Crystal record: BaAuIn (P-6m2)

BaAuIn was built from BaPdIn (P-6m2) by replacing Pd by Au.

Method
Our DFT code relaxed the cell in r2SCAN, with our DFT code's soft PAW datasets, plane waves to 500 eV, Gaussian smearing of 0.1 eV. A copy was also relaxed with the hybrid HSE06 (our DFT code).

Computing times, on virtual CPUs of a shared AMD EPYC server
Method | k-points | One run
r2SCAN (our DFT code) | 10×10×9 | 50 s on 1 CPU
r2SCAN (VASP) | 10×10×9 | not given
r2SCAN+rVV10 (VASP) | 10×10×9 | not given
HSE06 (our DFT code) | 8×8×7 | 34 s on 4 CPUs
One run is the wall time to compute the 3-atom cell from scratch, at fixed geometry with those k-points, plus any analysis of its bands, orbitals and charges, which differs between methods.

A machine-learned potential finds that this structure, once disturbed, distorts and gains at least 20 meV per atom. The plasma energy is the unscreened one, from the bands' slopes on the Fermi surface, which was sampled on a fine grid of its own, and not on the k-mesh. It is not the plasmon's energy, which is shifted by transitions between bands. Among metals that have been measured, Drude fits to optical data mostly come within 10% of such values for simple and noble metals. They are up to about 40% lower for transition metals and their compounds, and lower still for strongly correlated ones. The mean over directions is a root mean square. Spin-orbit coupling can matter with Au: in tests on metals with 5d elements, it lowered the plasma energy by 5% typically and 17% at most. The product ρλ of resistivity and mean free path follows from the Fermi surface alone, which was sampled on a fine grid of its own, and not on the k-mesh. It assumes one mean free path λ for all electrons, and gives neither ρ nor λ by itself. The smaller it is, the less resistivity a thin film's or wire's surfaces add. As a guide to real films it is rough: among metals that have been measured, fits to resistivity against thickness match it for some, and are larger for most, at times tenfold. The mean over directions is a harmonic one. Spin-orbit coupling can matter with Au: in tests on W and Pt, it raised ρλ by 10 to 25%. HSE06 tends to make a metal's bands too wide and its moments too large, so a GGA is often nearer to measurement.

Structure
data_BaAuIn
_symmetry_space_group_name_H-M 'P-6m2'
_symmetry_Int_Tables_number 187
_cell_length_a 4.894
_cell_length_b 4.894
_cell_length_c 4.518
_cell_angle_alpha 90
_cell_angle_beta 90
_cell_angle_gamma 120
loop_
_atom_site_label
_atom_site_fract_x
_atom_site_fract_y
_atom_site_fract_z
Au1 0.3333 0.6667 0.5
In1 0.6667 0.3333 0.5
Ba1 0 0 0

Stability
At 0 K, r2SCAN finds no imaginary vibration at the zone centre, though the machine-learned potential PET-MAD-S 1.6 finds a vibration that is very soft or unstable.

Properties
Formation energy (eV/atom): r2SCAN gives −0.696, HSE06 gives −0.617
Volume per atom (Å³): r2SCAN gives 31.24, HSE06 gives 31.38
Drude plasma energy (mean over directions), in eV: r2SCAN gives 4.61
Resistivity times mean free path, ρλ (mean over directions), in 10⁻¹⁶ Ω m²: r2SCAN gives 16.2

It has no band gap in r2SCAN. It has none in HSE06 either. Local-orbital LDA in the program SIESTA disagrees on the volume per atom, giving 28.92 Å³.